Computed properties of Mg2Hf2Zn3Cd (Fmmm)

Mg2Hf2Zn3Cd was modelled from MgHfZn2 (P4/mmm) by replacing 25% of the Zn by Cd in an ordered pattern.

Structure relaxed by r2SCAN in the program VASP. Also run on that structure: the hybrid HSE06 (VASP). Relaxed separately: PBEsol (Quantum ESPRESSO) and the machine-learned potential PET-OMat-S.

Computing times, on virtual CPUs of a shared AMD EPYC server
Method | k-points | One run
r2SCAN (VASP) | 8×8×8 | not given
PBEsol (Quantum ESPRESSO) | 8×8×8 | 5.5 min on 8 CPUs
HSE06 (VASP) | 6×6×6 | not given
PET-OMat-S | n/a | under 1 s on 1 CPU
One run is the wall time to compute the 8-atom cell from scratch, at fixed geometry with those k-points, plus any analysis of its bands, orbitals and charges, which differs between methods. HSE06 (VASP) takes its exact exchange from every second k-point along each axis.

HSE06 tends to make a metal's bands too wide and its moments too large, so a GGA is often nearer to measurement. The density of states is a broadened average over interpolated bands, and can be 20% or more from the value at the Fermi level itself.

Formation energy (eV/atom): r2SCAN gives −0.125, PBEsol gives −0.119, PET-OMat-S gives −0.113
Volume per atom (Å³): r2SCAN gives 18.18, PBEsol gives 17.90, PET-OMat-S gives 18.76
Bulk modulus (GPa): PET-OMat-S gives 79
Density of states within 0.4 eV of E_F (states/eV per atom): r2SCAN gives 0.36, HSE06 gives 0.29, PBEsol gives 0.40

It has no band gap in r2SCAN, and the states at the Fermi level are mainly Hf d. It has none in HSE06 either.

At 0 K, PET-OMat-S finds it unstable, with imaginary vibration at the zone centre (down to 48i cm⁻¹). Its r2SCAN energy of mixing from MgHfZn2 and MgHfCd2 in the P4/mmm structure is +26 meV/atom.

The crystal is orthorhombic (Fmmm). Its primitive cell in fractional coordinates:
a, b, c = 5.783, 5.712, 5.712 Å; α, β, γ = 104.2°, 68.11°, 68.11°
Mg 0 0 0
Mg 0 0.5 0.5
Cd 0 0.5 0
Zn 0 0 0.5
Zn 0.5 0 0
Zn 0.5 0.5 0.5
Hf 0.5 0 0.5
Hf 0.5 0.5 0